Relaxed structures: CsMnI3

In CsMnI3, every Mn atom was replaced by Mg or Cu. Each began in the structure of CsMnI3, and the atoms and the lattice relaxed within its symmetry.

CsMgI3 (P63/mmc), relaxed in PBE (VASP):
{"group": "P6_3/mmc", "cell": {"a": 8.413, "c": 7.13}, "sites": [["Cs", "2c", "1/3", "2/3", 0.25], ["I", "6h", 0.1607, 0.3215, 0.75], ["Mg", "2a", 0, 0, 0]]}

CsCuI3 (P63/mmc), held on the lattice of CsMnI3, spin-polarized, relaxed in PBE (VASP):
{"group": "P6_3/mmc", "cell": {"a": 8.379, "c": 6.961}, "sites": [["Cs", "2c", "1/3", "2/3", 0.25], ["Cu", "2a", 0, 0, 0], ["I", "6h", 0.1546, 0.3092, 0.75]]}
